MoPt7 (P-6m2)

MoPt7 was built from MoNi7 (P-6m2) by replacing Ni by Pt.

How was it computed?
Our DFT code relaxed the cell in r2SCAN, with our DFT code's soft PAW datasets, plane waves to 500 eV, Gaussian smearing of 0.1 eV. A copy was also relaxed with the hybrid HSE06 (our DFT code), PBEsol (our DFT code) and the machine-learned potential SevenNet-l3i5.

Computing times, on virtual CPUs of a shared AMD EPYC server
Method | k-points | One run
r2SCAN (our DFT code) | 9×9×9 | 96 s on 1 CPU
r2SCAN (VASP) | 9×9×9 | not given
PBEsol (our DFT code) | 9×9×9 | 60 s on 1 CPU
r2SCAN (VASP, second run) | 9×9×9 | not given
MS-B86bl (VASP) | 9×9×9 | not given
HISS (our DFT code) | 7×7×7 | 55 s on 8 CPUs
HSE06 (our DFT code) | 7×7×7 | 56 s on 8 CPUs
SevenNet-l3i5 | n/a | under 1 s on 1 CPU
One run is the wall time to compute the 8-atom cell from scratch, at fixed geometry with those k-points, plus any analysis of its bands, orbitals and charges, which differs between methods.

HSE06 tends to make a metal's bands too wide and its moments too large, so a GGA is often nearer to measurement. The density of states is a broadened average over interpolated bands, and can be 20% or more from the value at the Fermi level itself.

Where are the atoms?
data_MoPt7
_symmetry_space_group_name_H-M 'P-6m2'
_symmetry_Int_Tables_number 187
_cell_length_a 5.531
_cell_length_b 5.531
_cell_length_c 4.621
_cell_angle_alpha 90
_cell_angle_beta 90
_cell_angle_gamma 120
loop_
_atom_site_label
_atom_site_fract_x
_atom_site_fract_y
_atom_site_fract_z
Pt1 0 0 0.5
Pt2 0.167 0.334 0
Pt3 0.5029 0.0059 0.5
Mo1 0.6667 0.3333 0

What does the calculation predict?
Property | r2SCAN | HSE06 | PBEsol | SevenNet-l3i5
Formation energy (eV/atom) | −0.088 | −0.098 | −0.096 | −0.115
Volume per atom (Å³) | 15.31 | 15.13 | 15.05 | 15.68
Bulk modulus (GPa) | 277 | 284 | 291 | 259
Density of states at E_F (states/eV per atom) | 1.19 | 0.90 | 1.28 | n/a
Shear modulus (GPa) | 71 | 68 | 80 | 70
Debye temperature from elasticity (K) | 256 | 251 | 270 | 255
Highest phonon at Γ (cm⁻¹) | n/a | 195 | 190 | 174

It has no band gap in r2SCAN, and the states at the Fermi level are mainly Pt d. It has none in HISS or HSE06 either.

What is known of its stability?
At 0 K, PBEsol finds no imaginary vibration at the zone centre.